Relaxed structures: Cs2AuCdO

One point defect at a time was put into Cs2AuCdO: Cd vacancy; Au-on-Cd antisite; Cs vacancy (3-fold site). The perfect cell has 30 atoms. Its lattice was held, and the atoms relaxed.

Cs2AuCdO (P-1), relaxed in r2SCAN:
{"group": "P-1", "cell": {"a": 4.89, "b": 7.473, "c": 8.96, "alpha": 105.99, "beta": 90.0, "gamma": 90.0}, "sites": [["Au", "2i", 0.2501, 0.6013, 0.3635], ["Cd", "2i", 0.2498, 0.5587, 0.6822], ["Cs", "2i", 0.2499, 0.2243, 0.9758], ["Cs", "2i", 0.2501, 0.0829, 0.3474], ["O", "2i", 0.2509, 0.8366, 0.8195]]}

Cs2AuCdO (P-1), relaxed in PBEsol:
{"group": "P-1", "cell": {"a": 4.805, "b": 7.382, "c": 8.882, "alpha": 73.62, "beta": 90.0, "gamma": 90.0}, "sites": [["Au", "2i", 0.25, 0.6076, 0.6339], ["Cd", "2i", 0.2498, 0.5595, 0.32], ["Cs", "2i", 0.25, 0.2256, 0.0223], ["Cs", "2i", 0.2502, 0.0826, 0.6527], ["O", "2i", 0.2507, 0.8394, 0.1783]]}

A neutral Cd vacancy in Cs2AuCdO (P-1), 30-atom cell, relaxed in r2SCAN:
29
Lattice="7.473 -4.89 0.0105 -4.9929 0 -8.6209 7.473 9.7799 0.0105" pbc="T T T"
Cs 0.721 -3.43 -8.418
Cs 0.734 1.001 -8.445
Cs 0.737 6.095 -8.396
O 3.312 1.237 -7.057
O 3.231 6.125 -7.086
O 3.256 -3.705 -7.03
Cd 5.013 1.235 -5.858
Cd 4.948 6.122 -5.908
Cd 4.96 -3.689 -5.846
Cs 2.28 -1.179 -5.654
Cs 2.242 3.608 -5.695
Au 6.127 -1.235 -5.627
Cs 9.645 3.671 -5.609
Au 6.051 3.682 -5.456
Au 6.057 8.557 -5.432
Au 3.84 -3.672 -3.203
Au 3.807 1.244 -3.221
Au 3.917 6.109 -3.16
Cs 7.563 0.857 -2.909
Cs 0.039 1.593 -2.912
Cs 7.703 6.123 -2.95
Cd 5.009 3.675 -2.752
Cd 4.99 8.544 -2.715
O 6.699 3.571 -1.552
O 6.689 8.645 -1.526
O 6.948 -1.215 -1.11
Cs 1.705 -1.079 -0.271
Cs 9.191 3.542 -0.276
Cs 9.421 -1.24 -0.161

A neutral Cd vacancy in Cs2AuCdO (P-1), 30-atom cell, relaxed in PBEsol:
29
Lattice="7.3815 -4.805 -0.0186 -4.8984 0 -8.5089 7.3815 9.6101 -0.0186" pbc="T T T"
Cs 0.743 -3.367 -8.353
Cs 0.764 0.977 -8.37
Cs 0.735 5.993 -8.331
O 3.185 6.024 -7.065
O 3.223 -3.647 -6.981
O 3.286 1.219 -7.009
Cd 4.898 6.022 -5.895
Cd 4.917 -3.627 -5.791
Cd 4.97 1.214 -5.795
Cs 2.267 -1.163 -5.611
Cs 2.235 3.542 -5.636
Cs 9.539 3.615 -5.578
Au 6.092 -1.217 -5.543
Au 6.017 3.634 -5.392
Au 6.038 8.399 -5.382
Au 3.798 -3.537 -3.192
Au 3.779 1.153 -3.205
Au 3.9 5.998 -3.19
Cs 7.497 0.84 -2.902
Cs 0.068 1.557 -2.88
Cs 7.599 6.021 -2.945
Cd 4.955 3.571 -2.742
Cd 4.928 8.434 -2.731
O 6.635 3.488 -1.53
O 6.609 8.517 -1.52
O 6.901 -1.198 -1.121
Cs 1.668 -1.065 -0.259
Cs 9.08 3.489 -0.292
Cs 9.326 -1.22 -0.163

A neutral Au-on-Cd antisite in Cs2AuCdO (P-1), 30-atom cell, relaxed in r2SCAN:
30
Lattice="7.473 -4.89 0.0105 -4.9929 0 -8.6209 7.473 9.7799 0.0105" pbc="T T T"
Cs 0.802 6.165 -8.55
Cs 0.679 1.487 -8.377
Cs 8.199 5.843 -8.33
O 3.387 -3.802 -7.316
O 3.288 1.409 -7.234
O 3.238 6.058 -7.037
Cs 2.04 -1.203 -6.113
Cd 4.978 1.171 -6.017
Cd -2.472 1.276 -6.005
Cd 4.98 6.069 -5.852
Cs 9.793 3.644 -5.656
Au 6.123 3.607 -5.6
Cs 2.187 3.678 -5.63
Au 6.015 8.572 -5.511
Au 5.258 -1.217 -4.735
Au 4.138 -3.426 -3.254
Au 4.118 0.986 -3.267
Au 3.893 6.127 -3.137
Cs 7.759 6.137 -3.118
Cs 0.288 1.116 -2.931
Cs 7.696 1.291 -2.946
Cd 4.911 3.59 -2.886
Cd 12.382 3.769 -2.791
Au 5.229 -1.219 -2.011
O 6.68 3.701 -1.724
O 6.712 8.522 -1.689
O 6.574 -1.211 -0.514
Cs 1.889 -1.293 -0.28
Cs 9.328 -1.23 -0.24
Cs 9.202 3.731 -0.249

A neutral Au-on-Cd antisite in Cs2AuCdO (P-1), 30-atom cell, relaxed in PBEsol:
30
Lattice="7.3815 -4.805 -0.0186 -4.8984 0 -8.5089 7.3815 9.6101 -0.0186" pbc="T T T"
Cs 0.839 6.049 -8.467
Cs 0.689 1.515 -8.303
Cs 8.119 5.701 -8.258
O 3.376 -3.74 -7.326
O 3.264 1.392 -7.225
O 3.223 5.945 -6.963
Cs 2.013 -1.166 -6.067
Cd 4.948 1.131 -6.015
Cd -2.411 1.281 -5.98
Cd 4.941 5.953 -5.751
Au 6.111 3.524 -5.552
Cs 2.205 3.6 -5.571
Cs 9.725 3.586 -5.631
Au 5.967 8.441 -5.434
Au 5.183 -1.192 -4.673
Au 4.136 -3.377 -3.262
Au 4.099 0.981 -3.276
Au 3.796 6.024 -3.106
Cs 7.708 6.03 -3.117
Cs 7.604 1.308 -2.988
Cs 0.298 1.045 -2.922
Cd 4.877 3.552 -2.892
Cd 12.248 3.683 -2.789
Au 5.179 -1.191 -1.979
O 6.642 3.666 -1.733
O 6.674 8.342 -1.677
O 6.378 -1.189 -0.388
Cs 1.897 -1.291 -0.264
Cs 9.131 -1.199 -0.306
Cs 9.112 3.672 -0.277

A neutral Cs vacancy (3-fold site) in Cs2AuCdO (P-1), 30-atom cell, relaxed in r2SCAN:
29
Lattice="7.473 -4.89 0.0105 -4.9929 0 -8.6209 7.473 9.7799 0.0105" pbc="T T T"
Cs 0.774 1.423 -8.499
Cs 0.335 -3.17 -8.339
Cs 0.612 5.685 -8.338
O 3.124 -3.346 -7.595
O 3.255 1.266 -6.984
Cs 9.688 3.6 -6.772
O 3.047 5.597 -6.785
Cd -2.602 1.133 -6.601
Cd 5.036 1.156 -5.872
Cs 2.197 -1.119 -5.685
Cd 4.762 6.063 -5.704
Au 6.122 3.659 -5.552
Au 5.831 -1.412 -5.452
Cs 2.013 3.383 -5.314
Au 5.615 8.599 -5.263
Au 5.042 -3.689 -3.841
Au 4.04 1.24 -3.161
Cs 7.835 1.462 -3.192
Au 3.872 6.22 -2.98
Cd 5.042 3.768 -2.886
Cs 7.854 6.203 -2.763
Cd 5.156 -1.212 -2.717
Cd 12.473 3.739 -2.426
Cs 0.734 0.652 -1.764
O 6.789 3.736 -1.709
O 6.61 -0.916 -1.272
O 6.465 8.3 -1
Cs 9.189 -0.85 -0.339
Cs 9.174 3.621 -0.02

A neutral Cs vacancy (3-fold site) in Cs2AuCdO (P-1), 30-atom cell, relaxed in PBEsol:
29
Lattice="7.3815 -4.805 -0.0186 -4.8984 0 -8.5089 7.3815 9.6101 -0.0186" pbc="T T T"
Cs 0.759 1.463 -8.427
Cs 0.604 5.583 -8.276
Cs 0.395 -3.135 -8.216
O 3.135 -3.303 -7.552
O 3.215 1.269 -6.961
O 2.979 5.436 -6.759
Cs 9.595 3.505 -6.703
Cd -2.519 1.089 -6.515
Cd 4.999 1.153 -5.864
Cs 2.221 -1.081 -5.652
Cd 4.684 5.9 -5.679
Au 6.138 3.597 -5.566
Au 5.78 -1.375 -5.377
Cs 1.962 3.294 -5.268
Au 5.522 8.393 -5.147
Au 5.127 -3.626 -3.831
Au 4.008 1.207 -3.192
Cs 7.733 1.455 -3.198
Cd 4.971 3.738 -2.962
Au 3.82 6.186 -3.007
Cs 7.72 6.108 -2.798
Cd 5.133 -1.2 -2.658
Cd 12.355 3.721 -2.37
O 6.704 3.694 -1.765
Cs 0.794 0.587 -1.702
O 6.494 -0.871 -1.146
O 6.428 8.144 -0.933
Cs 9.07 -0.826 -0.376
Cs 9.045 3.561 -0.082
